Tetragonal Co2HfPb2 from first principles

Co2HfPb2 was built from Co2HfSi2 (I4/mmm) by replacing Si by Pb.

VASP relaxed the cell in PBEsol, with PBE PAW potentials (Co, Hf_pv, Pb_d), a 500 eV cutoff, Gaussian smearing of 0.1 eV. That geometry also served for r2SCAN (VASP). A copy was also relaxed with the machine-learned potential MACE-MPA-0.

Computing times, on virtual CPUs of a shared server
Method | k-points | One run
PBEsol (VASP) | 11×11×11 | 94 s on 2 CPUs
r2SCAN (VASP) | 11×11×11 | 3.4 min on 4 CPUs
MACE-MPA-0 | n/a | under 1 s on 1 CPU
One run is the wall time to compute the 5-atom cell from scratch, at fixed geometry with those k-points, plus any analysis of its bands, orbitals and charges, which differs between methods.

A machine-learned potential finds that this structure, once disturbed, distorts and gains at least 432 meV per atom. The density of states is a broadened average over interpolated bands, and can be 20% or more from the value at the Fermi level itself. The properties listed below are for a state with no moment on Co.

The crystal is tetragonal (I4/mmm). Its primitive cell in extended XYZ format, in Å:
5
Lattice="0 -3.9563 0 -3.9563 0 0 1.9781 -1.9781 -5.914" pbc="T T T"
Pb -1.978 -1.978 -1.429
Pb 0 -3.956 -4.485
Co -1.978 -3.956 -2.957
Co 0 -1.978 -2.957
Hf 0 0 0

Formation energy (eV/atom): PBEsol gives 0.530, MACE-MPA-0 gives 0.537
Volume per atom (Å³): PBEsol gives 18.51, MACE-MPA-0 gives 19.31
Density of states at E_F (states/eV per atom): PBEsol gives 0.95, r2SCAN gives 0.77

It has no band gap in PBEsol, and the states at the Fermi level are mainly Co d and Hf d.

At 0 K, MACE-MPA-0 finds it unstable, with imaginary vibration at the zone centre (down to 55i cm⁻¹). In PBEsol it is unstable against its elements.